Computed properties of Al6Pb5 (R-3c)

Al6Pb5 was built from Al6Ge5 (R-3c) by replacing Ge by Pb.

Method
The geometry is from r2SCAN (VASP, 500 eV cutoff) under symmetry constraints. Values from PBEsol (GPAW) follow a separate relaxation.

Computing times, on virtual CPUs of a shared Intel Xeon server
Method | k-points | One run
r2SCAN (VASP) | 3×3×3 | not given
r2SCAN (GPAW) | 3×3×3 | 12 min on 8 CPUs
PBEsol (GPAW) | 3×3×3 | 2.8 min on 4 CPUs
r2SCAN+D3(BJ) (VASP) | 3×3×3 | not given
LMBJ (VASP) | 3×3×3 | not given
HSE06 (VASP) | 2×2×2 | not given
One run is the wall time to compute the 22-atom cell from scratch, at fixed geometry with those k-points, plus any analysis of its bands, orbitals and charges, which differs between methods. Semilocal runs correct the energies, forces and stresses of HSE06 (VASP) for a coarse k-mesh, and a single run's time leaves them out.

Structure
Trigonal, R-3c (No. 167, hexagonal axes), with a = 12.630 Å, c = 12.895 Å
Al 36f (0.2461, 0.0810, 0.1012)
Pb 12c (0, 0, 0.1322), 18e (0, 0.3673, 1/4)

Properties
Property | r2SCAN | PBEsol
Formation energy (eV/atom) | 0.294 | 0.318
Volume per atom (Å³) | 26.99 | 26.40
Bulk modulus (GPa) | 44 | 43
Shear modulus (GPa) | 25 | 18
Debye temperature from elasticity (K) | 212 | 180
Highest TO phonon at Γ (cm⁻¹) | n/a | 287

It has no band gap in r2SCAN. It has none in HSE06 either. The machine-learned potential MACE-MPA-0 has no result, as it relaxes the crystal to another structure.

Stability
At 0 K, PBEsol finds a vibration that is very soft or unstable. In r2SCAN it is unstable against its elements.